Relaxed structures: Hf3VO8

One point defect at a time was put into Hf3VO8: O vacancy (site 1 of 3); O vacancy (site 3 of 3); H interstitial. The perfect cell has 36 atoms. Its lattice was held, and the atoms relaxed.

A neutral O vacancy (site 1 of 3) in Hf3VO8 (C2/m), 36-atom cell, spin-polarized, relaxed in r2SCAN:
35
Lattice="4.7059 3.1678 4.7334 -4.7455 3.1678 4.773 -0.0198 -6.3355 4.7532" pbc="T T T"
O -1.49 0.055 3.325
O 0.923 -1.54 3.804
O 0.886 1.664 3.821
V 0.04 -3.06 4.704
Hf -0.078 -6.143 4.829
Hf -0.017 0.025 4.78
V -0.044 3.136 4.762
O 3.884 1.575 5.561
O -0.942 -4.619 5.651
O -0.945 -1.632 5.663
O -0.926 1.615 5.705
O 1.419 -3.163 6.126
O -3.358 0.039 6.078
O 1.439 0.005 6.216
O -3.3 3.167 6.182
O 1.384 3.191 6.191
Hf -2.286 -4.744 7.016
Hf -2.44 -1.594 7.101
Hf 2.316 -1.589 7.147
Hf -2.367 1.586 7.138
Hf 2.315 1.59 7.171
O 3.389 -3.191 7.972
O -1.484 -0.041 8.022
O 3.331 0.012 8.066
O -1.369 3.194 8.138
O -1.567 -3.209 8.156
O 0.921 -1.664 8.597
O -3.85 -1.495 8.595
O 0.896 1.552 8.634
Hf -0.042 -0.092 9.46
V -0.207 3.024 9.675
O -0.965 -1.707 10.399
O -0.981 1.549 10.413
O 1.237 -0.076 11.099
Hf -2.39 -1.578 11.89

A neutral O vacancy (site 1 of 3) in Hf3VO8 (C2/m), 36-atom cell, spin-polarized, relaxed in PBEsol:
35
Lattice="4.7181 3.1381 4.7518 -4.7348 3.1381 4.7686 -0.0084 -6.2762 4.7602" pbc="T T T"
O -1.456 0.043 3.315
O 0.929 -1.555 3.816
O 0.898 1.655 3.825
V 0.05 -3.034 4.727
Hf -0.076 -6.074 4.847
Hf 0.005 0.023 4.775
V -0.036 3.104 4.774
O 3.911 1.541 5.568
O -0.94 -4.546 5.678
O -0.927 -1.625 5.667
O -0.906 1.635 5.692
O 1.429 -3.138 6.13
O -3.349 0.03 6.098
O 1.441 0.003 6.232
O -3.296 3.144 6.189
O 1.407 3.15 6.186
Hf -2.297 -4.7 7.048
Hf -2.416 -1.578 7.115
Hf -2.361 1.57 7.134
Hf -2.343 4.71 7.147
Hf 2.335 -1.578 7.163
Hf 2.342 1.574 7.182
O 3.408 -3.15 7.999
O -1.437 -0.03 8.014
O 3.343 -0.001 8.098
O -1.546 -3.175 8.177
O -1.385 3.151 8.162
O 0.918 -1.696 8.604
O -3.831 -1.465 8.604
O 0.922 1.566 8.643
Hf -0.002 -0.085 9.461
V -0.18 2.998 9.685
O -0.928 -1.688 10.418
O -0.959 1.529 10.412
O 1.275 -0.059 11.094

A neutral O vacancy (site 3 of 3) in Hf3VO8 (C2/m), 36-atom cell, spin-polarized, relaxed in r2SCAN:
35
Lattice="4.7059 3.1678 4.7334 -4.7455 3.1678 4.773 -0.0198 -6.3355 4.7532" pbc="T T T"
O -1.478 0.042 3.343
O 0.97 -1.506 3.802
O 1.014 1.544 3.809
V -0.031 -3.131 4.705
Hf -0.005 0.026 4.767
V 0.001 3.133 4.799
O -0.953 -4.775 5.655
O -0.925 -1.635 5.682
O 3.867 1.507 5.706
O -0.918 1.666 5.776
O 1.365 -3.009 6.088
O 1.443 3.132 6.093
O -3.307 -0.152 6.176
O -3.275 3.14 6.193
O 1.366 0.04 6.284
Hf 2.122 -4.579 6.886
Hf -2.545 1.427 7.008
Hf 2.348 1.611 7.144
Hf 2.321 -1.495 7.184
Hf -2.222 -1.695 7.276
O 3.272 -3.179 7.916
O -1.471 0.045 8.059
O 3.304 0.019 8.089
O -1.43 -3.305 8.151
O 0.715 4.499 8.538
O 0.857 -1.578 8.598
O 0.875 1.654 8.615
O -3.783 -1.554 8.671
Hf 4.641 -3.173 9.433
Hf -0.042 0.008 9.535
V 0.094 3.14 9.641
O -1.028 1.824 10.277
O -0.975 -1.618 10.467
O 1.325 0.044 11.065
Hf 2.292 -1.622 11.8

A neutral O vacancy (site 3 of 3) in Hf3VO8 (C2/m), 36-atom cell, spin-polarized, relaxed in PBEsol:
35
Lattice="4.7181 3.1381 4.7518 -4.7348 3.1381 4.7686 -0.0084 -6.2762 4.7602" pbc="T T T"
O -1.448 0.027 3.317
O 0.961 -1.528 3.813
O 1.001 1.56 3.827
V -0.032 -3.106 4.704
Hf -0.007 0.023 4.772
V 0.022 3.125 4.803
O -0.931 -4.683 5.641
O -0.907 -1.641 5.689
O 3.826 1.488 5.676
O -0.904 1.668 5.777
O 1.363 -2.982 6.089
O 1.434 3.12 6.097
O -3.256 -0.174 6.16
O -3.305 3.105 6.213
O 1.374 0.02 6.285
Hf 2.125 -4.543 6.9
Hf -2.522 1.407 7.007
Hf 2.334 1.596 7.149
Hf 2.36 -1.491 7.194
Hf -2.186 -1.674 7.302
O 3.284 -3.179 7.937
O 3.33 0.037 8.121
O -1.438 0.058 8.074
O -1.384 -3.28 8.18
O 0.876 -1.582 8.618
O 0.883 1.638 8.611
O 0.799 4.516 8.561
O -3.765 -1.513 8.669
Hf -0.007 0.036 9.567
V 0.122 3.136 9.682
O -0.994 1.751 10.355
O -0.954 -1.648 10.472
O 1.369 0.055 11.09
Hf 2.326 -1.597 11.836
Hf -0.068 -0.019 14.213

A neutral H interstitial in Hf3VO8 (C2/m), 36-atom cell, spin-polarized, relaxed in r2SCAN:
37
Lattice="4.7059 3.1678 4.7334 -4.7455 3.1678 4.773 -0.0198 -6.3355 4.7532" pbc="T T T"
Hf -2.364 1.567 2.403
Hf 2.279 1.572 2.539
O -1.397 -0.039 3.235
O 0.921 -1.682 3.897
O 0.901 1.551 3.921
V -0.088 -3.203 4.681
V -0.035 3.126 4.737
Hf -0.082 -0.054 4.795
Hf -4.725 3.169 4.787
O -0.956 -4.702 5.641
O -0.985 -1.718 5.633
O 3.771 1.501 5.607
O -0.989 1.606 5.654
O -3.405 -0.001 6.133
O 1.333 -3.227 6.179
O 1.354 3.163 6.155
O 1.335 -0.028 6.292
O -3.349 3.169 6.301
Hf 2.295 -1.658 7.049
Hf 2.31 1.599 7.044
Hf -2.441 -1.625 7.067
Hf -2.397 1.57 7.157
O 3.321 -3.176 7.984
O -1.437 -0.054 7.968
O -1.473 -3.154 8.101
O 3.359 -0.033 8.115
O -1.381 3.145 8.125
O 0.907 -1.652 8.618
O 0.933 1.655 8.602
O 0.892 4.672 8.628
O -3.772 -1.532 8.673
Hf 0.034 0.049 9.392
V -0.033 3.18 9.514
H -1.951 -1.63 9.678
O -1.184 -1.594 10.284
O -0.972 1.639 10.37
O 1.259 -0.061 11.019

A neutral H interstitial in Hf3VO8 (C2/m), 36-atom cell, spin-polarized, relaxed in PBEsol:
37
Lattice="4.7181 3.1381 4.7518 -4.7348 3.1381 4.7686 -0.0084 -6.2762 4.7602" pbc="T T T"
Hf 2.289 1.558 2.539
O -1.388 -0.025 3.246
O 0.916 -1.665 3.896
O 0.884 1.581 3.919
V -0.015 3.081 4.743
V 0.002 -3.171 4.77
Hf -0.075 -0.063 4.813
Hf -4.718 3.132 4.785
O -0.947 -4.646 5.641
O -0.973 -1.707 5.645
O 3.778 1.49 5.623
O -0.962 1.64 5.652
O -3.366 0.001 6.149
O 1.351 3.129 6.148
O 1.358 -3.179 6.183
O 1.338 -0.027 6.297
O -3.351 3.144 6.303
Hf -2.434 -1.6 7.068
Hf 2.366 -1.595 7.111
Hf 2.368 1.549 7.101
Hf 2.348 4.682 7.138
Hf -2.394 1.552 7.16
O 3.362 -3.152 7.992
O -1.403 -0.05 7.975
O -1.438 -3.139 8.12
O 3.332 -0.03 8.112
O -1.399 3.125 8.128
O 0.904 -1.691 8.641
O 0.937 1.66 8.604
O 0.911 4.608 8.639
O -3.726 -1.522 8.693
Hf 0.058 0.055 9.4
V -0.023 3.15 9.512
H -1.946 -1.653 9.656
O -1.167 -1.609 10.279
O -0.944 1.624 10.376
O 1.28 -0.061 11.031
